Relaxed structures: LiGaTe2

The outermost plane of Te on both faces of a (11-20) film of LiGaTe2 was replaced by S or Se. The film has 20 atoms in its cell. They relaxed, at the in-plane lattice that an earlier step gave it.

A (11-20) film of LiGaTe2, about 11 Å thick (on the ordered crystal's own axes), relaxed in PBE (GPAW):
20
Lattice="7.7047 0 0 -2.5249 7.2101 0 0 0 21.8212" pbc="T T F"
Te -1.081 6.385 5.912
Te 3.868 2.744 6.604
Li -1.211 3.818 6.717
Ga 3.412 0.202 7.035
Li -2.194 7.085 8.426
Te 0.028 2.555 8.65
Ga 2.405 3.457 8.721
Te 2.635 6.265 8.763
Te 3.902 2.703 10.911
Li -0.994 3.575 10.911
Te -1.268 6.271 10.911
Ga 1.125 7.148 10.911
Ga 2.405 3.457 13.1
Te 2.635 6.265 13.058
Te 0.028 2.555 13.171
Li -2.194 7.085 13.396
Ga 3.412 0.202 14.787
Li -1.211 3.818 15.104
Te 3.868 2.744 15.217
Te -1.081 6.385 15.909

A (11-20) film of LiGaTe2, about 11 Å thick (on the ordered crystal's own axes), with S for the outermost Te, relaxed in PBE (GPAW):
20
Lattice="7.7047 0 0 -2.5249 7.2101 0 0 0 22.9761" pbc="T T F"
S -0.963 6.41 6.962
Te 3.863 2.67 7.214
Li -1.18 4.107 7.393
Ga 3.369 0.159 7.72
Li -2.149 7.091 8.96
Te -0.038 2.549 9.184
Ga 2.357 3.396 9.302
Te 2.646 6.199 9.35
Te 3.868 2.652 11.488
Li -1.022 3.548 11.488
Te -1.288 6.262 11.488
Ga 1.12 7.093 11.488
Te 2.646 6.199 13.626
Ga 2.357 3.396 13.674
Te -0.038 2.549 13.792
Li -2.149 7.091 14.016
Ga 3.369 0.159 15.256
Li -1.18 4.107 15.583
Te 3.863 2.67 15.762
S -0.963 6.41 16.015

A (11-20) film of LiGaTe2, about 11 Å thick (on the ordered crystal's own axes), with Se for the outermost Te, relaxed in PBE (GPAW):
20
Lattice="7.7047 0 0 -2.5249 7.2101 0 0 0 22.9761" pbc="T T F"
Se -1.016 6.409 6.774
Te 3.869 2.697 7.201
Li -1.205 3.999 7.364
Ga 3.386 0.172 7.678
Li -2.166 7.087 8.979
Te -0.01 2.55 9.202
Ga 2.379 3.418 9.3
Te 2.645 6.223 9.346
Te 3.884 2.671 11.488
Li -1.008 3.557 11.488
Te -1.276 6.264 11.488
Ga 1.126 7.114 11.488
Te 2.645 6.223 13.63
Ga 2.379 3.418 13.676
Te -0.01 2.55 13.774
Li -2.166 7.087 13.997
Ga 3.386 0.172 15.298
Li -1.205 3.999 15.612
Te 3.869 2.697 15.775
Se -1.016 6.409 16.202
